Relaxed structures: Ga6P2As3Sb

One point defect at a time was put into Ga6P2As3Sb: P vacancy; P interstitial; As interstitial. The perfect cell has 24 atoms. Its lattice was held, and the atoms relaxed.

Ga6P2As3Sb (Pmm2), relaxed in r2SCAN+D3(BJ):
{"group": "Pmm2", "cell": {"a": 3.993, "b": 12.0, "c": 5.624}, "sites": [["As", "1c", 0.5, 0, 0.2524], ["As", "2h", 0.5, 0.3237, 0.2492], ["Ga", "1a", 0, 0, 0.9982], ["Ga", "1d", 0.5, 0.5, 0.4654], ["Ga", "2g", 0, 0.3164, 0.0009], ["Ga", "2h", 0.5, 0.1628, 0.5161], ["P", "2g", 0, 0.1594, 0.7506], ["Sb", "1b", 0, 0.5, 0.7505]]}

A neutral P vacancy in Ga6P2As3Sb (Pmm2), 24-atom cell, spin-polarized, relaxed in r2SCAN:
23
Lattice="-4.0125 0 -5.6516 4.0125 0 -5.6516 0 -12.057 0" pbc="T T T"
Ga 0 -0.056 -11.291
Ga 0 -3.833 -11.188
Ga -2.023 -10.133 -8.369
Ga 2.023 -10.133 -8.369
Ga -1.953 -2.221 -8.19
Ga 1.953 -2.221 -8.19
Sb 0 -5.883 -7.17
P 0 -10.16 -7.029
Ga 0 -3.291 -6.297
Ga 0 -8.157 -5.692
Ga 0 -11.834 -5.317
As -1.852 -3.873 -4.384
As 1.852 -3.873 -4.384
As -1.997 -8.175 -4.249
As 1.997 -8.175 -4.249
As -2.075 -0.144 -4.082
As 2.075 -0.144 -4.082
Ga -1.956 -5.991 -3.131
Ga 1.956 -5.991 -3.131
P 0 -10.17 -1.37
Sb 0 -6.019 -1.403
P 0 -1.987 -1.351
Ga 0 -8.242 -0.008

A neutral P vacancy in Ga6P2As3Sb (Pmm2), 24-atom cell, spin-polarized, relaxed in PBEsol:
23
Lattice="-4.0047 0 -5.6343 4.0047 0 -5.6343 0 -12.0352 0" pbc="T T T"
Ga 0 -0.068 -11.229
Ga 0 -3.811 -11.126
Ga -2.02 -10.134 -8.334
Ga 2.02 -10.134 -8.334
Ga -1.949 -2.195 -8.165
Ga 1.949 -2.195 -8.165
Sb 0 -5.794 -7.088
P 0 -10.176 -6.999
Ga 0 -3.105 -6.345
Ga 0 -8.158 -5.677
Ga 0 -12.028 -5.42
As -1.814 -3.848 -4.378
As 1.814 -3.848 -4.378
As -1.995 -8.165 -4.221
As 1.995 -8.165 -4.221
As -2.061 -0.163 -4.066
As 2.061 -0.163 -4.066
Ga -1.963 -5.966 -3.132
Ga 1.963 -5.966 -3.132
P 0 -10.168 -1.356
Sb 0 -6 -1.376
P 0 -1.981 -1.34
Ga 0 -8.24 -0.001

A neutral P vacancy in Ga6P2As3Sb (Pmm2), 24-atom cell, spin-polarized, relaxed in r2SCAN+D3(BJ):
23
Lattice="-3.9928 0 -5.6241 3.9928 0 -5.6241 0 -12.0002 0" pbc="T T T"
Ga 0 -0.06 -11.234
Ga 0 -3.813 -11.13
Ga -2.015 -10.089 -8.329
Ga 2.015 -10.089 -8.329
Ga -1.934 -2.208 -8.144
Ga 1.934 -2.208 -8.144
Sb 0 -5.838 -7.131
P 0 -10.12 -6.995
Ga 0 -3.246 -6.271
Ga 0 -8.117 -5.668
Ga 0 -11.815 -5.308
As -1.836 -3.848 -4.364
As 1.836 -3.848 -4.364
As -1.987 -8.137 -4.226
As 1.987 -8.137 -4.226
As -2.066 -0.151 -4.061
As 2.066 -0.151 -4.061
Ga -1.945 -5.959 -3.117
Ga 1.945 -5.959 -3.117
P 0 -10.126 -1.363
Sb 0 -5.99 -1.392
P 0 -1.978 -1.348
Ga 0 -8.204 -0.007
